Relaxed structures: GaAl2As3

The outermost plane of As on both faces of a (100) film of GaAl2As3 was replaced by P or Sb. The film has 30 atoms in its cell. They relaxed, at the in-plane lattice that an earlier step gave it.

A (100) film of GaAl2As3, about 10 Å thick ({110} on the underlying cubic axes), relaxed in PBE (VASP):
30
Lattice="12.1909 0 0 0 5.7399 0 0 0 21.1356" pbc="T T F"
As 2.037 4.369 6.29
As 6.095 4.372 6.274
As 10.154 4.369 6.29
Ga 0 3.18 6.987
Al 4.071 3.195 6.996
Al 8.12 3.195 6.996
As 0 1.284 8.547
As 4.058 1.303 8.542
As 8.133 1.303 8.542
Al 2.035 5.591 8.46
Ga 6.095 5.595 8.464
Al 10.156 5.591 8.46
Ga 0 2.763 10.568
Al 4.06 2.755 10.568
Al 8.131 2.755 10.568
As 2.041 4.227 10.568
As 6.095 4.205 10.568
As 10.15 4.227 10.568
As 0 1.284 12.589
As 4.058 1.303 12.594
As 8.133 1.303 12.594
Al 2.035 5.591 12.676
Ga 6.095 5.595 12.672
Al 10.156 5.591 12.676
Ga 0 3.18 14.149
Al 4.071 3.195 14.139
Al 8.12 3.195 14.139
As 2.037 4.369 14.846
As 10.154 4.369 14.846
As 6.095 4.372 14.861

A (100) film of GaAl2As3, about 10 Å thick ({110} on the underlying cubic axes), with P for the outermost As, relaxed in PBE (VASP):
30
Lattice="12.1909 0 0 0 5.7399 0 0 0 21.6122" pbc="T T F"
P 2.036 4.324 6.685
P 6.095 4.322 6.676
P 10.155 4.324 6.685
Ga 0 3.226 7.271
Al 4.07 3.245 7.279
Al 8.121 3.245 7.279
Al 2.034 5.589 8.693
Ga 6.095 5.597 8.701
Al 10.157 5.589 8.693
As 0 1.283 8.774
As 4.057 1.303 8.766
As 8.134 1.303 8.766
Al 4.059 2.748 10.806
Al 8.132 2.748 10.806
Ga 0 2.761 10.806
As 2.042 4.232 10.806
As 6.095 4.208 10.806
As 10.149 4.232 10.806
As 0 1.283 12.838
As 4.057 1.303 12.846
As 8.134 1.303 12.846
Al 2.034 5.589 12.919
Ga 6.095 5.597 12.911
Al 10.157 5.589 12.919
Ga 0 3.226 14.341
Al 4.07 3.245 14.333
Al 8.121 3.245 14.333
P 2.036 4.324 14.928
P 6.095 4.322 14.936
P 10.155 4.324 14.928

A (100) film of GaAl2As3, about 10 Å thick ({110} on the underlying cubic axes), with Sb for the outermost As, relaxed in PBE (VASP):
30
Lattice="12.1909 0 0 0 5.7399 0 0 0 21.6122" pbc="T T F"
Sb 6.095 4.454 6.237
Sb 2.032 4.432 6.251
Sb 10.159 4.432 6.251
Ga 0 3.081 7.146
Al 4.071 3.089 7.154
Al 8.12 3.089 7.154
Al 2.036 5.606 8.702
Ga 6.095 5.597 8.699
Al 10.155 5.606 8.702
As 0 1.293 8.81
As 4.061 1.309 8.812
As 8.13 1.309 8.812
Ga 0 2.787 10.806
Al 4.06 2.782 10.806
Al 8.131 2.782 10.806
As 2.04 4.235 10.806
As 6.095 4.213 10.806
As 10.151 4.235 10.806
As 0 1.293 12.802
As 4.061 1.309 12.801
As 8.13 1.309 12.801
Al 2.036 5.606 12.911
Ga 6.095 5.597 12.913
Al 10.155 5.606 12.911
Ga 0 3.081 14.467
Al 4.071 3.089 14.458
Al 8.12 3.089 14.458
Sb 2.032 4.432 15.361
Sb 10.159 4.432 15.361
Sb 6.095 4.454 15.375
